Crystal record: Cd2Zn5S6Se (R3m)

The starting structure is that of ZnS (F-43m), with 2/7 of the Zn replaced by Cd and 1/7 of the S replaced by Se in one ordered arrangement.

Method
We optimised the atoms and lattice with plane-wave PBE in VASP, keeping the symmetry. We then ran mBJ (VASP) on the result. For comparison we relaxed it with the machine-learned potential SevenNet-l3i5.

Computing times, on virtual CPUs of a shared server
Method | k-points | One run
PBE (VASP) | 7×7×7 | 3.3 min on 8 CPUs
mBJ (VASP) | 7×7×7 | 8.8 min on 8 CPUs
SevenNet-l3i5 | n/a | under 1 s on 1 CPU
One run is the wall time to compute the 14-atom cell from scratch, at fixed geometry with those k-points, plus any analysis of its bands, orbitals and charges, which differs between methods.

The formation energy's elemental references include the S8 molecule.

Structure
The crystal is trigonal (R3m). Its primitive cell in POSCAR format:
Cd2Zn5S6Se
1.0
1.9788 3.4274 0
-1.9788 3.4274 0
0 -2.2849 22.9461
S Zn Se Cd
6 5 1 2
Direct
0.9651 0.9651 0.8953
0.2537 0.2537 0.7611
0.5348 0.5348 0.6043
0.8231 0.8231 0.4692
0.3884 0.3884 0.1651
0.6767 0.6767 0.0301
0.9993 0.9993 0.9979
0.2878 0.2878 0.8634
0.8573 0.8573 0.5719
0.1458 0.1458 0.4374
0.7109 0.7109 0.1328
0.1099 0.1099 0.3298
0.5719 0.5719 0.7156
0.4253 0.4253 0.276

Stability
At 0 K, SevenNet-l3i5 finds no imaginary vibration in a supercell of 56 atoms.

Properties
Property | Method and value
Band gap (eV) | PBE gives 0.68, mBJ gives 2.08
Formation energy (eV/atom) | PBE gives −0.710, SevenNet-l3i5 gives −0.726
Volume per atom (Å³) | PBE gives 22.23, SevenNet-l3i5 gives 22.27
Bulk modulus (GPa) | SevenNet-l3i5 gives 62
Harmonic-mean electron mass (m_e) | PBE gives 0.134

In PBE the gap is direct; the valence edge is mainly Se p; the conduction edge is mainly Zn s and S s. The force field Stillinger-Weber disagrees on the bulk modulus, giving 82 GPa. Local-orbital LDA in the program CP2K disagrees on the volume per atom, giving 20.59 Å³.